Relaxed structures: GeSi9

The amount of As in GeSi9 was varied, by putting it in place of one Si atom (site 8 of 9) in cells of 40 and 10 atoms. In each cell the atoms and the lattice relaxed.

GeSi9 (R3m), relaxed in PBEsol:
{"group": "R3m", "cell": {"a": 3.858, "c": 47.217}, "sites": [["Ge", "3a", 0, 0, 0.45], ["Si", "3a", 0, 0, 0.0495], ["Si", "3a", 0, 0, 0.0992], ["Si", "3a", 0, 0, 0.2502], ["Si", "3a", 0, 0, 0.3], ["Si", "3a", 0, 0, 0.5008], ["Si", "3a", 0, 0, 0.6498], ["Si", "3a", 0, 0, 0.6997], ["Si", "3a", 0, 0, 0.8505], ["Si", "3a", 0, 0, 0.9004]]}

As substituting for Si (site 8 of 9) in GeSi9 (R3m), 2.78% As, relaxed in PBEsol:
{"group": "R3m", "cell": {"a": 7.732, "c": 47.03}, "sites": [["As", "3a", 0, 0, 0.8506], ["Ge", "3a", 0, 0, 0.0503], ["Ge", "9b", 0.0001, 0.5001, 0.05], ["Si", "3a", 0, 0, 0.2002], ["Si", "3a", 0, 0, 0.2501], ["Si", "3a", 0, 0, 0.4006], ["Si", "3a", 0, 0, 0.4504], ["Si", "3a", 0, 0, 0.5993], ["Si", "3a", 0, 0, 0.6495], ["Si", "3a", 0, 0, 0.7993], ["Si", "3a", 0, 0, 0.9993], ["Si", "9b", 0.0004, 0.5002, 0.6496], ["Si", "9b", 0.0011, 0.5005, 0.4008], ["Si", "9b", 0.0031, 0.5015, 0.8499], ["Si", "9b", 0.0116, 0.5058, 0.2004], ["Si", "9b", 0.1668, 0.3335, 0.3323], ["Si", "9b", 0.1669, 0.3338, 0.9329], ["Si", "9b", 0.167, 0.334, 0.5835], ["Si", "9b", 0.167, 0.3341, 0.1334], ["Si", "9b", 0.1673, 0.3346, 0.784]]}

As substituting for Si (site 8 of 9) in GeSi9 (R3m), 11.1% As, relaxed in PBEsol:
10
Lattice="3.8651 0 0 -1.9326 -3.3473 0 0 2.2315 -15.7843" pbc="T T T"
As 1.933 1.116 -15.015
Si 0 0 -14.119
Si 0 0 -11.79
Si 1.933 -1.116 -11.046
Si 1.933 -1.116 -8.689
Si 1.933 1.116 -7.935
Ge 0 -2.232 -5.53
Si 0 0 -4.713
Si 0 0 -2.37
Si 1.933 -1.116 -1.66
